Relaxed structures: LaNi4In6

Films of LaNi4In6 with (001) faces were cut to different thicknesses. Each has the bulk's composition, and bare surfaces. Indices refer to the conventional cell of the ordered crystal (I-42m). The in-plane lattice was held at the bulk's, and all atoms relaxed.

LaNi4In6 (I-42m), relaxed in PBEsol:
{"group": "I-42m", "cell": {"a": 6.669, "c": 9.47}, "sites": [["In", "4c", 0, 0.5, 0], ["In", "8i", 0.1839, 0.1839, 0.2921], ["La", "2a", 0, 0, 0], ["Ni", "8i", 0.1614, 0.1614, 0.5713]]}

The (001) surface of LaNi4In6 (I-42m), 4.7 Å film, relaxed in r2SCAN:
11
Lattice="6.7243 0 0 0 6.7243 0 0 0 16.9374" pbc="T T F"
In 5.615 1.109 6.429
In 1.109 5.615 6.429
Ni 1.13 1.13 7.972
Ni 5.595 5.595 7.972
In 3.362 0 8.469
In 0 3.362 8.469
La 3.362 3.362 8.469
Ni 5.595 1.13 8.965
Ni 1.13 5.595 8.965
In 1.109 1.109 10.509
In 5.615 5.615 10.509

The (001) surface of LaNi4In6 (I-42m), 4.7 Å film, relaxed in PBEsol:
11
Lattice="6.669 0 0 0 6.669 0 0 0 16.9374" pbc="T T F"
In 5.546 1.123 6.448
In 1.123 5.546 6.448
Ni 1.116 1.116 7.937
Ni 5.553 5.553 7.937
In 3.334 0 8.469
In 0 3.334 8.469
La 3.334 3.334 8.469
Ni 5.553 1.116 9.001
Ni 1.116 5.553 9.001
In 1.123 1.123 10.489
In 5.546 5.546 10.489

The (001) surface of LaNi4In6 (I-42m), 9.5 Å film, relaxed in r2SCAN:
22
Lattice="6.7243 0 0 0 6.7243 0 0 0 21.6721" pbc="T T F"
In 5.666 1.058 6.497
In 1.058 5.666 6.497
Ni 1.197 1.197 7.992
Ni 5.527 5.527 7.992
La 3.362 3.362 8.054
In 3.362 0 8.375
In 0 3.362 8.375
Ni 5.717 1.007 9.159
Ni 1.007 5.717 9.159
In 1.219 1.219 10.573
In 5.505 5.505 10.573
In 4.581 2.143 11.099
In 2.143 4.581 11.099
Ni 2.355 2.355 12.513
Ni 4.369 4.369 12.513
In 3.362 0 13.297
In 0 3.362 13.297
La 0 0 13.618
Ni 4.559 2.165 13.68
Ni 2.165 4.559 13.68
In 2.304 2.304 15.175
In 4.421 4.421 15.175

The (001) surface of LaNi4In6 (I-42m), 9.5 Å film, relaxed in PBEsol:
22
Lattice="6.669 0 0 0 6.669 0 0 0 21.6721" pbc="T T F"
In 5.609 1.06 6.519
In 1.06 5.609 6.519
Ni 1.212 1.212 7.98
Ni 5.457 5.457 7.98
La 3.334 3.334 8.111
In 3.334 0 8.438
In 0 3.334 8.438
Ni 5.696 0.973 9.163
Ni 0.973 5.696 9.163
In 1.225 1.225 10.582
In 5.444 5.444 10.582
In 4.559 2.11 11.09
In 2.11 4.559 11.09
Ni 2.361 2.361 12.509
Ni 4.308 4.308 12.509
In 3.334 0 13.234
In 0 3.334 13.234
La 0 0 13.561
Ni 4.547 2.122 13.692
Ni 2.122 4.547 13.692
In 2.275 2.275 15.154
In 4.394 4.394 15.154

The (001) surface of LaNi4In6 (I-42m), 14.2 Å film, relaxed in r2SCAN:
33
Lattice="6.7243 0 0 0 6.7243 0 0 0 26.4067" pbc="T T F"
In 5.671 1.053 6.51
In 1.053 5.671 6.51
Ni 1.207 1.207 7.929
La 3.362 3.362 7.899
Ni 5.517 5.517 7.929
In 3.362 0 8.372
In 0 3.362 8.372
Ni 5.741 0.984 9.214
Ni 0.984 5.741 9.214
In 1.312 1.312 10.471
In 5.413 5.413 10.471
In 4.532 2.192 11.119
In 2.192 4.532 11.119
Ni 2.28 2.28 12.593
Ni 4.445 4.445 12.593
La 0 0 13.203
In 3.362 0 13.203
In 0 3.362 13.203
Ni 4.445 2.28 13.813
Ni 2.28 4.445 13.813
In 2.192 2.192 15.288
In 4.532 4.532 15.288
In 5.413 1.312 15.936
In 1.312 5.413 15.936
Ni 0.984 0.984 17.192
Ni 5.741 5.741 17.192
In 3.362 0 18.035
In 0 3.362 18.035
Ni 5.517 1.207 18.477
La 3.362 3.362 18.508
Ni 1.207 5.517 18.477
In 1.053 1.053 19.897
In 5.671 5.671 19.897

The (001) surface of LaNi4In6 (I-42m), 14.2 Å film, relaxed in PBEsol:
33
Lattice="6.669 0 0 0 6.669 0 0 0 26.4067" pbc="T T F"
In 5.613 1.056 6.535
In 1.056 5.613 6.535
Ni 1.21 1.21 7.937
Ni 5.459 5.459 7.937
La 3.334 3.334 7.996
In 3.334 0 8.43
In 0 3.334 8.43
Ni 5.699 0.97 9.218
Ni 0.97 5.699 9.218
In 1.296 1.296 10.494
In 5.373 5.373 10.494
In 4.505 2.163 11.127
In 2.163 4.505 11.127
Ni 2.265 2.265 12.595
Ni 4.404 4.404 12.595
La 0 0 13.203
In 3.334 0 13.203
In 0 3.334 13.203
Ni 4.404 2.265 13.812
Ni 2.265 4.404 13.812
In 2.163 2.163 15.28
In 4.505 4.505 15.28
In 5.373 1.296 15.913
In 1.296 5.373 15.913
Ni 0.97 0.97 17.189
Ni 5.699 5.699 17.189
In 3.334 0 17.977
In 0 3.334 17.977
La 3.334 3.334 18.411
Ni 5.459 1.21 18.469
Ni 1.21 5.459 18.469
In 1.056 1.056 19.872
In 5.613 5.613 19.872
